MnOsCoNi5 (Pmm2)

This crystal was built from MnFeCoNi5 (Pmm2; itself made from Ni3Fe by substitution) by replacing Fe by Os.

The geometry is from PBEsol (VASP, 500 eV cutoff) under symmetry constraints. Single-point runs followed with r2SCAN (VASP) and all-electron revPBE (FLEUR). Values from the machine-learned potential MACE-MPA-0 follow a separate relaxation.

Computing times, on virtual CPUs of a shared server
Method | k-points | One run
PBEsol (VASP) | 10×10×5 | not given
revPBE (FLEUR) | 10×10×5 | 31 min on 8 CPUs
r2SCAN (VASP) | 10×10×5 | not given
MACE-MPA-0 | n/a | under 1 s on 1 CPU
One run is the wall time to compute the 8-atom cell from scratch, at fixed geometry with those k-points, plus any analysis of its bands, orbitals and charges, which differs between methods.

The density of states is a broadened average over interpolated bands, and can be 20% or more from the value at the Fermi level itself. The formation energy's elemental references include antiferromagnetic fcc Mn. The spins were started parallel, and another order may lie lower.

data_MnOsCoNi5
_symmetry_space_group_name_H-M 'Pmm2'
_symmetry_Int_Tables_number 25
_cell_length_a 3.521
_cell_length_b 3.569
_cell_length_c 7.04
_cell_angle_alpha 90
_cell_angle_beta 90
_cell_angle_gamma 90
loop_
_atom_site_label
_atom_site_fract_x
_atom_site_fract_y
_atom_site_fract_z
Mn1 0 0 0.001
Os1 0 0 0.4961
Co1 0.5 0 0.256
Ni1 0 0.5 0.2488
Ni2 0.5 0.5 0.0004
Ni3 0.5 0 0.7503
Ni4 0 0.5 0.7481
Ni5 0.5 0.5 0.4992

Formation energy (eV/atom): PBEsol gives 0.051, MACE-MPA-0 gives 0.032
Spin moment per atom (μB): PBEsol gives 0.76, r2SCAN gives 1.25, revPBE gives 0.83
Volume per atom (Å³): PBEsol gives 11.06, MACE-MPA-0 gives 11.71
Bulk modulus (GPa): MACE-MPA-0 gives 206
Density of states at E_F (states/eV per atom): PBEsol gives 1.18, r2SCAN gives 0.69, revPBE gives 1.16

It has no band gap in PBEsol.

At 0 K, MACE-MPA-0 finds no imaginary vibration in a supercell of 32 atoms. In PBEsol it is unstable against its elements.